Pt8CoAuZn6 (Cmmm)

This crystal was derived from Pt4CuZn3 (I4/mmm) by replacing Cu by Au, then replacing 50% of the Au by Co in an ordered pattern.

Method
The geometry is from r2SCAN (VASP, 450 eV cutoff) under symmetry constraints. Values from PBEsol (VASP) and the machine-learned potential SevenNet-l3i5 follow a separate relaxation.

Computing times, on virtual CPUs of a shared Intel Xeon server
Method | k-points | One run
r2SCAN (VASP) | 6×6×6 | not given
r2SCAN (GPAW) | 6×6×6 | 46 min on 8 CPUs
PBEsol (VASP) | 6×6×6 | not given
OFR2 (VASP) | 6×6×6 | not given
SevenNet-l3i5 | n/a | 1.6 s on 1 CPU
PBEsol+DMFT (w2dynamics) | 6×6×6 | not given
One run is the wall time to compute the 16-atom cell from scratch, at fixed geometry with those k-points, plus any analysis of its bands, orbitals and charges, which differs between methods. DMFT's k-points and times are for primitive cells, which can have fewer atoms, and one run covers its bands and all the iterations of its loop.

r2SCAN tends to overstate a metal's moments. The spins were started parallel, and another order may lie lower.

Properties
Property | Method and value
Formation energy (eV/atom) | r2SCAN gives −0.461, PBEsol gives −0.388, SevenNet-l3i5 gives −0.421
Spin moment per atom (μB) | r2SCAN gives 0.15, PBEsol gives 0.13
Volume per atom (Å³) | r2SCAN gives 14.48, PBEsol gives 14.17, SevenNet-l3i5 gives 14.82
Bulk modulus (GPa) | SevenNet-l3i5 gives 188

It has no band gap in r2SCAN. Dynamical mean-field theory (PBEsol+DMFT in w2dynamics; U = 7.3 eV and J = 0.88 eV on Co d) describes the paramagnet at 600 K. Such results depend on U and J. The paramagnet is a metal whose carriers scatter off the localised d electrons of Co, so no mass enhancement is given. It has unscreened d moments of up to 1.9 μB.

Stability
At 0 K, SevenNet-l3i5 finds no imaginary vibration in a supercell of 64 atoms. Its r2SCAN energy of mixing from Pt4AuZn3 and Pt4CoZn3 in the I4/mmm structure is +4 meV/atom.

Structure
The crystal is orthorhombic (Cmmm). Its primitive cell in POSCAR format:
Pt8CoAuZn6
1.0
0 0 5.6884
-5.6882 0 0
0 -7.1587 2.8442
Co Au Zn Pt
1 1 6 8
Direct
0 0 0
0.5 0.5 0
0.5 0 0
0 0.5 0
0.2507 0 0.4986
0.7497 0.5 0.5006
0.2503 0.5 0.4994
0.7493 0 0.5014
0.8831 0.2465 0.7422
0.3747 0.7535 0.7422
0.6253 0.2465 0.2578
0.1169 0.7535 0.2578
0.3747 0.2465 0.7422
0.8831 0.7535 0.7422
0.1169 0.2465 0.2578
0.6253 0.7535 0.2578